Relaxed structures: LaHg

In LaHg, every Hg atom was replaced by Mg or Ag. Each began in the structure of LaHg, and the atoms and the lattice relaxed within its symmetry.

LaHg (Pm-3m), relaxed in MS2 (GPAW):
{"group": "Pm-3m", "cell": {"a": 3.87}, "sites": [["Hg", "1a", 0, 0, 0], ["La", "1b", 0.5, 0.5, 0.5]]}

LaHg (Pm-3m), relaxed in revPBE (SIESTA):
{"group": "Pm-3m", "cell": {"a": 3.907}, "sites": [["Hg", "1a", 0, 0, 0], ["La", "1b", 0.5, 0.5, 0.5]]}

LaMg (Pm-3m), relaxed in MS2 (GPAW):
{"group": "Pm-3m", "cell": {"a": 3.94}, "sites": [["La", "1b", 0.5, 0.5, 0.5], ["Mg", "1a", 0, 0, 0]]}

LaMg (Pm-3m), relaxed in revPBE (SIESTA):
{"group": "Pm-3m", "cell": {"a": 3.997}, "sites": [["La", "1b", 0.5, 0.5, 0.5], ["Mg", "1a", 0, 0, 0]]}

LaAg (Pm-3m), relaxed in MS2 (GPAW):
{"group": "Pm-3m", "cell": {"a": 3.785}, "sites": [["Ag", "1a", 0, 0, 0], ["La", "1b", 0.5, 0.5, 0.5]]}

LaAg (Pm-3m), relaxed in revPBE (SIESTA):
{"group": "Pm-3m", "cell": {"a": 3.848}, "sites": [["Ag", "1a", 0, 0, 0], ["La", "1b", 0.5, 0.5, 0.5]]}

LaMg (Pm-3m), held on the lattice of LaHg, relaxed in PBEsol (VASP):
{"group": "Pm-3m", "cell": {"a": 3.842}, "sites": [["La", "1b", 0.5, 0.5, 0.5], ["Mg", "1a", 0, 0, 0]]}

LaMg (Pm-3m), held on the lattice of LaHg, relaxed in PBE (GPAW):
{"group": "Pm-3m", "cell": {"a": 3.927}, "sites": [["La", "1b", 0.5, 0.5, 0.5], ["Mg", "1a", 0, 0, 0]]}

LaMg (Pm-3m), held on the lattice of LaHg, relaxed in MS2 (GPAW):
{"group": "Pm-3m", "cell": {"a": 3.87}, "sites": [["La", "1b", 0.5, 0.5, 0.5], ["Mg", "1a", 0, 0, 0]]}

LaMg (Pm-3m), held on the lattice of LaHg, relaxed in revPBE (SIESTA):
{"group": "Pm-3m", "cell": {"a": 3.907}, "sites": [["La", "1b", 0.5, 0.5, 0.5], ["Mg", "1a", 0, 0, 0]]}
